Relaxed structures: PdNi4

Films of PdNi4 with (110) faces were cut to different thicknesses. Each has the bulk's composition, and bare surfaces. Indices refer to the conventional cell of the ordered crystal (I4/m). On the cubic axes of the simpler crystal in which Ni and Pd aren't told apart, (110) is of the type {210}. The in-plane lattice was held at the bulk's, and all atoms relaxed.

PdNi4 (I4/m), spin-polarized, relaxed in PBEsol:
{"group": "I4/m", "cell": {"a": 5.635, "c": 3.56}, "sites": [["Ni", "8h", 0.0951, 0.3058, 0], ["Pd", "2b", 0, 0, 0.5]]}

The (110) surface of PdNi4 (I4/m), 4.0 Å film, spin-polarized, relaxed in r2SCAN:
5
Lattice="3.5804 0 0 -1.7902 4.0077 0 0 0 16.1945" pbc="T T F"
Ni 0 3.007 6.674
Ni 1.79 1.58 7.252
Pd 0 0 8.097
Ni 0 2.428 8.942
Ni 1.79 1 9.52

The (110) surface of PdNi4 (I4/m), 4.0 Å film, spin-polarized, relaxed in PBEsol:
5
Lattice="3.5597 0 0 -1.7799 3.9847 0 0 0 16.1945" pbc="T T F"
Ni 0 3.065 6.631
Ni 1.78 1.597 7.301
Pd 0 0 8.097
Ni 0 2.387 8.893
Ni 1.78 0.919 9.563

The (110) surface of PdNi4 (I4/m), 8.0 Å film, spin-polarized, relaxed in r2SCAN:
10
Lattice="3.5804 0 0 -1.7902 4.0077 0 0 0 20.1792" pbc="T T F"
Ni 0 3.061 6.601
Ni 1.79 1.632 7.33
Pd 0 0.038 8.003
Ni 0 2.402 8.957
Ni 1.79 0.82 9.725
Ni 1.79 3.188 10.454
Ni 0 1.606 11.223
Pd 0 3.97 12.177
Ni 1.79 2.376 12.849
Ni 0 0.947 13.578

The (110) surface of PdNi4 (I4/m), 8.0 Å film, spin-polarized, relaxed in PBEsol:
10
Lattice="3.5597 0 0 -1.7799 3.9847 0 0 0 20.1792" pbc="T T F"
Ni 0 3.016 6.64
Ni 1.78 1.608 7.365
Pd 0 0.032 8.022
Ni 0 2.387 8.956
Ni 1.78 0.811 9.723
Ni 1.78 3.174 10.456
Ni 0 1.598 11.223
Pd 0 3.953 12.158
Ni 1.78 2.377 12.815
Ni 0 0.969 13.539

The (110) surface of PdNi4 (I4/m), 12.0 Å film, spin-polarized, relaxed in r2SCAN:
15
Lattice="3.5804 0 0 -1.7902 4.0077 0 0 0 24.1639" pbc="T T F"
Ni 0 3.072 6.59
Ni 1.79 1.625 7.302
Pd 0 0.032 7.995
Ni 0 2.405 8.949
Ni 1.79 0.83 9.691
Ni 1.79 3.169 10.454
Ni 0 1.613 11.234
Pd 1.79 0 12.082
Ni 1.79 2.395 12.93
Ni 0 0.838 13.71
Ni 0 3.177 14.473
Ni 1.79 1.603 15.214
Pd 1.79 3.976 16.169
Ni 0 2.383 16.862
Ni 1.79 0.935 17.574

The (110) surface of PdNi4 (I4/m), 12.0 Å film, spin-polarized, relaxed in PBEsol:
15
Lattice="3.5597 0 0 -1.7799 3.9847 0 0 0 24.1639" pbc="T T F"
Ni 0 3.022 6.641
Ni 1.78 1.612 7.354
Pd 0 0.036 8.02
Ni 0 2.394 8.955
Ni 1.78 0.819 9.706
Ni 1.78 3.153 10.465
Ni 0 1.601 11.245
Pd 1.78 0 12.082
Ni 1.78 2.384 12.919
Ni 0 0.831 13.699
Ni 0 3.166 14.458
Ni 1.78 1.591 15.209
Pd 1.78 3.949 16.144
Ni 0 2.373 16.809
Ni 1.78 0.963 17.523
